Relaxed structures: Sr2LaTaO6

In Sr2LaTaO6, every Sr atom was replaced by Mg or Ca. Each began in the structure of Sr2LaTaO6, and the atoms and the lattice relaxed within its symmetry.

Sr2LaTaO6 (R-3), relaxed in GAM (VASP):
{"group": "R-3", "cell": {"a": 6.112, "c": 14.573}, "sites": [["La", "3a", 0, 0, 0], ["O", "18f", 0.0418, 0.4303, 0.2472], ["Sr", "6c", 0, 0, 0.263], ["Ta", "3b", 0, 0, 0.5]]}

Mg2LaTaO6 (R-3), relaxed in AM05 (VASP):
{"group": "R-3", "cell": {"a": 5.572, "c": 14.295}, "sites": [["La", "3a", 0, 0, 0], ["Mg", "6c", 0, 0, 0.297], ["O", "18f", 0.0232, 0.7289, 0.4141], ["Ta", "3b", 0, 0, 0.5]]}

Mg2LaTaO6 (R-3), relaxed in GAM (VASP):
{"group": "R-3", "cell": {"a": 5.622, "c": 14.457}, "sites": [["La", "3a", 0, 0, 0], ["Mg", "6c", 0, 0, 0.2929], ["O", "18f", 0.0247, 0.2951, 0.415], ["Ta", "3b", 0, 0, 0.5]]}

Ca2LaTaO6 (R-3), relaxed in AM05 (VASP):
{"group": "R-3", "cell": {"a": 5.903, "c": 14.239}, "sites": [["Ca", "6c", 0, 0, 0.2804], ["La", "3a", 0, 0, 0], ["O", "18f", 0.0235, 0.2825, 0.5844], ["Ta", "3b", 0, 0, 0.5]]}

Ca2LaTaO6 (R-3), relaxed in GAM (VASP):
{"group": "R-3", "cell": {"a": 5.969, "c": 14.456}, "sites": [["Ca", "6c", 0, 0, 0.2787], ["La", "3a", 0, 0, 0], ["O", "18f", 0.024, 0.2821, 0.5833], ["Ta", "3b", 0, 0, 0.5]]}

Ca2LaTaO6 (R-3), held on the lattice of Sr2LaTaO6, relaxed in r2SCAN (our DFT code):
{"group": "R-3", "cell": {"a": 6.066, "c": 14.355}, "sites": [["Ca", "6c", 0, 0, 0.2817], ["La", "3a", 0, 0, 0], ["O", "18f", 0.0253, 0.2785, 0.5845], ["Ta", "3b", 0, 0, 0.5]]}

Ca2LaTaO6 (R-3), held on the lattice of Sr2LaTaO6, relaxed in PBEsol (our DFT code):
{"group": "R-3", "cell": {"a": 6.034, "c": 14.271}, "sites": [["Ca", "6c", 0, 0, 0.2822], ["La", "3a", 0, 0, 0], ["O", "18f", 0.0256, 0.2796, 0.585], ["Ta", "3b", 0, 0, 0.5]]}

Ca2LaTaO6 (R-3), held on the lattice of Sr2LaTaO6, relaxed in AM05 (VASP):
{"group": "R-3", "cell": {"a": 6.047, "c": 14.328}, "sites": [["Ca", "6c", 0, 0, 0.283], ["La", "3a", 0, 0, 0], ["O", "18f", 0.0268, 0.2797, 0.5849], ["Ta", "3b", 0, 0, 0.5]]}

Ca2LaTaO6 (R-3), held on the lattice of Sr2LaTaO6, relaxed in GAM (VASP):
{"group": "R-3", "cell": {"a": 6.112, "c": 14.573}, "sites": [["Ca", "6c", 0, 0, 0.2817], ["La", "3a", 0, 0, 0], ["O", "18f", 0.0264, 0.279, 0.5839], ["Ta", "3b", 0, 0, 0.5]]}
